Crystal record: Bi4AsO4Br (C2/m)

The starting structure is that of Bi2O2Se (I4/mmm), with Se replaced by equal parts of As and Br in one ordered arrangement.

Method
Structure relaxed by PBE in the program VASP. Also run on that structure: r2SCAN (VASP). Relaxed separately: the machine-learned potential SevenNet-l3i5.

Computing times, on virtual CPUs of a shared server
Method | k-points | One run
PBE (VASP) | 7×7×3 | 5.6 min on 2 CPUs
r2SCAN (VASP) | 7×7×3 | 9.1 min on 2 CPUs
SevenNet-l3i5 | n/a | under 1 s on 1 CPU
One run is the wall time to compute the 10-atom cell from scratch, at fixed geometry with those k-points, plus any analysis of its bands, orbitals and charges, which differs between methods.

A machine-learned potential finds that this structure, once disturbed, distorts and gains at least 10 meV per atom. Spin-orbit coupling is left out of the properties listed below, though the crystal holds Bi. The formation energy's elemental references include the Br2 molecule.

Structure
The crystal is monoclinic, C2/m (No. 12), with a = 12.933 Å, b = 3.932 Å, c = 8.142 Å, β = 104.0°. Its sites are O 4i (0.7461, 0, 0.118), 4i (0.2498, 0, 0.378); As 2c (0, 0, 1/2); Br 2a (0, 0, 0); Bi 4i (0.3390, 0, 0.166), 4i (0.3638, 0, 0.631).

Properties
Band gap (eV): PBE gives 0.07, r2SCAN gives 0.40
Formation energy (eV/atom): PBE gives −0.909, SevenNet-l3i5 gives −0.902
Volume per atom (Å³): PBE gives 20.09, SevenNet-l3i5 gives 20.35
Bulk modulus (GPa): SevenNet-l3i5 gives 39

Stability
At 0 K, SevenNet-l3i5 finds a vibration that is very soft or unstable.